Relaxed structures: NiAs

A uniaxial stress strained NiAs along [11-20]. Positive strain is tensile. The atoms and the rest of the lattice relaxed, so that the only stress is the imposed one.

NiAs (P63/mmc), +0.75% uniaxial strain along [11-20], relaxed in PBE (VASP):
{"group": "Cmcm", "cell": {"a": 3.675, "b": 6.295, "c": 5.04}, "sites": [["As", "4c", 0, 0.3348, 0.75], ["Ni", "4a", 0, 0, 0]]}

NiAs (P63/mmc), +0.75% uniaxial strain along [11-20], relaxed in LDA (CP2K):
{"group": "Cmcm", "cell": {"a": 3.61, "b": 6.179, "c": 4.851}, "sites": [["As", "4c", 0, 0.3351, 0.75], ["Ni", "4a", 0, 0, 0]]}

NiAs (P63/mmc), +1.5% uniaxial strain along [11-20], relaxed in PBE (VASP):
{"group": "Cmcm", "cell": {"a": 3.703, "b": 6.271, "c": 5.031}, "sites": [["As", "4c", 0, 0.3362, 0.75], ["Ni", "4a", 0, 0, 0]]}

NiAs (P63/mmc), +1.5% uniaxial strain along [11-20], relaxed in LDA (CP2K):
{"group": "Cmcm", "cell": {"a": 3.637, "b": 6.155, "c": 4.843}, "sites": [["As", "4c", 0, 0.3367, 0.75], ["Ni", "4a", 0, 0, 0]]}

NiAs (P63/mmc), +2.25% uniaxial strain along [11-20], relaxed in PBE (VASP):
{"group": "Cmcm", "cell": {"a": 3.73, "b": 6.25, "c": 5.021}, "sites": [["As", "4c", 0, 0.3376, 0.75], ["Ni", "4a", 0, 0, 0]]}

NiAs (P63/mmc), +2.25% uniaxial strain along [11-20], relaxed in LDA (CP2K):
{"group": "Cmcm", "cell": {"a": 3.664, "b": 6.132, "c": 4.835}, "sites": [["As", "4c", 0, 0.3382, 0.75], ["Ni", "4a", 0, 0, 0]]}

NiAs (P63/mmc), +2.25% uniaxial strain along [11-20], other dimensions held, relaxed in PBE (VASP):
{"group": "Cmcm", "cell": {"a": 3.73, "b": 6.318, "c": 5.05}, "sites": [["As", "4c", 0, 0.336, 0.75], ["Ni", "4a", 0, 0, 0]]}

NiAs (P63/mmc), +2.25% uniaxial strain along [11-20], other dimensions held, relaxed in LDA (CP2K):
{"group": "Cmcm", "cell": {"a": 3.664, "b": 6.206, "c": 4.859}, "sites": [["As", "4c", 0, 0.3364, 0.75], ["Ni", "4a", 0, 0, 0]]}
